Computed properties of SnCdZn4O6 (R3)

This crystal was built from MgCdZn4O6 (R3; itself made from ZnO by substitution) by replacing Mg by Sn.

Method
We optimised the atoms and lattice with plane-wave LDA in VASP, keeping the symmetry. We then ran the hybrid HSE06@PBE (GPAW) on the result. For comparison we relaxed it with the machine-learned potential CHGNet 0.3.0.

Computing times, on virtual CPUs of a shared server
Method | k-points | One run
LDA (VASP) | 7×7×7 | not given
MS2 (VASP) | 7×7×7 | not given
HSE06@PBE (GPAW) | 4×4×4 | 13 min on 8 CPUs
CHGNet 0.3.0 | n/a | under 1 s on 1 CPU
One run is the wall time to compute the 12-atom cell from scratch, at fixed geometry with those k-points, plus any analysis of its bands, orbitals and charges, which differs between methods.

In LDA, the conduction edge lies off the points of symmetry and was only roughly located, which at times puts the electron mass 10% or more off.

Structure
{"space_group": "R3 (No. 146, hexagonal axes)", "abc_angstrom": [5.654, 5.654, 16.577], "angles": [90, 90, 120], "sites": [["O", "9b", 0.3365, 0.2817, 0.2833], ["O", "3a", 0, 0, 0.121], ["O", "3a", 0, 0, 0.5104], ["O", "3a", 0, 0, 0.7863], ["Sn", "3a", 0, 0, 0.3468], ["Zn", "9b", 0.3369, 0.3232, 0.1644], ["Zn", "3a", 0, 0, 0.0028], ["Cd", "3a", 0, 0, 0.6501]]}

Zn has 4 O at 1.95 to 2.00 Å; Cd has 5 O at 2.25 to 2.32 Å; Sn has 3 O at 2.06 Å.

Properties
Property | Method and value
Band gap (eV) | LDA gives 1.55, HSE06@PBE gives 2.50
Formation energy (eV/atom) | LDA gives −1.546
Volume per atom (Å³) | LDA gives 12.75, CHGNet 0.3.0 gives 13.94
Bulk modulus (GPa) | CHGNet 0.3.0 gives 89
Harmonic-mean electron mass (m_e) | LDA gives 1.358
Harmonic-mean hole mass (m_e) | LDA gives 0.65

In LDA the gap is indirect; the valence edge is mainly O p.

Stability
At 0 K, CHGNet 0.3.0 finds no imaginary vibration at the zone centre.